Relaxed structures: Sb2S3

Sheets with different numbers of (0001) layers were taken from layered Sb2S3, stacked as in the bulk. Each sheet stands free in vacuum, and its atoms and in-plane lattice relaxed.

A sheet of Sb2S3 (P-3m1), 1 layer, relaxed in PBE+D3(BJ) (Quantum ESPRESSO):
5
Lattice="3.8726 0 0 -1.9363 3.3538 0 0 0 19.4749" pbc="T T F"
S 1.936 1.118 6.48
Sb 0 2.236 7.929
S 0 0 9.737
Sb 1.936 1.118 11.546
S 0 2.236 12.994

A sheet of Sb2S3 (P-3m1), 2 layers, relaxed in PBE+D3(BJ) (Quantum ESPRESSO):
10
Lattice="3.8755 0 0 -1.9378 3.3563 0 0 0 28.7648" pbc="T T F"
S 1.938 1.119 6.482
Sb 0 2.238 7.928
S 0 0 9.734
Sb 1.938 1.119 11.535
S 0 2.238 12.978
S 1.938 1.119 15.787
Sb 0 2.238 17.23
S 0 0 19.031
Sb 1.938 1.119 20.837
S 0 2.238 22.283
